Relaxed structures: YCI

One point defect at a time was put into a sheet of YCI: C vacancy; I vacancy; Y-on-I antisite. The perfect cell has 24 atoms. Its lattice was held, and the atoms relaxed.

A neutral C vacancy in a sheet of YCI, 24-atom cell, relaxed in PBEsol (GPAW):
23
Lattice="7.6706 0 0 -3.8353 7.1737 0 0 0 19.9428" pbc="T T F"
I 1.929 2.217 6.54
I 5.741 2.217 6.54
I 0 5.78 6.491
I 3.835 5.965 6.691
Y 3.835 0.949 8.635
Y -1.87 4.537 8.599
Y 1.87 4.537 8.599
Y 0 1.333 8.734
C 3.835 3.046 9.652
C -1.875 6.599 9.712
C 1.875 6.599 9.712
C 0 3.612 9.986
C 1.875 0.625 10.259
C 5.796 0.625 10.259
C 3.835 4.178 10.319
Y 0 5.892 11.237
Y 3.835 6.275 11.336
Y 1.87 2.687 11.372
Y 5.8 2.687 11.372
I 3.835 1.258 13.28
I -1.929 5.007 13.43
I 1.929 5.007 13.43
I 0 1.444 13.48

A neutral I vacancy in a sheet of YCI, 24-atom cell, relaxed in PBEsol (GPAW):
23
Lattice="7.6706 0 0 -3.8353 7.1737 0 0 0 19.9428" pbc="T T F"
I 5.753 2.101 6.495
I -0.001 5.729 6.499
I 3.836 5.729 6.499
Y -1.918 4.529 8.605
Y 1.918 4.638 8.647
Y -0.074 0.891 8.678
Y 3.909 0.891 8.678
C 0.01 3.002 9.597
C 3.825 3.002 9.597
C -1.918 6.586 9.642
C 1.918 6.594 9.723
C 1.918 0.573 10.283
C 5.753 0.618 10.331
C 0 4.163 10.257
C 3.835 4.163 10.257
Y 1.918 2.648 11.301
Y 5.753 2.669 11.331
Y 0.008 6.203 11.358
Y 3.827 6.203 11.358
I 0.005 1.477 13.405
I 3.83 1.477 13.405
I -1.918 5.048 13.441
I 1.918 5.029 13.433

A neutral Y-on-I antisite in a sheet of YCI, 24-atom cell, relaxed in PBEsol (GPAW):
24
Lattice="7.6706 0 0 -3.8353 7.1737 0 0 0 19.9428" pbc="T T F"
Y 1.918 2.955 6.055
I 5.753 2.017 6.414
I 0.043 5.456 6.397
I 3.792 5.456 6.397
Y -1.918 4.471 8.65
Y 0.032 0.939 8.654
Y 3.803 0.939 8.654
Y 1.918 4.555 8.798
C -1.918 6.556 9.613
C 1.918 6.655 9.644
C 0.002 2.988 9.683
C 3.833 2.988 9.683
C 1.918 0.528 10.317
C 5.753 0.623 10.322
C -0.013 4.144 10.348
C 3.849 4.144 10.348
Y 1.918 2.561 11.384
Y 5.753 2.654 11.398
Y -0.017 6.23 11.361
Y 3.852 6.23 11.361
I 1.918 5.037 13.428
I -0.008 1.445 13.473
I 3.843 1.445 13.473
I -1.918 5.07 13.461
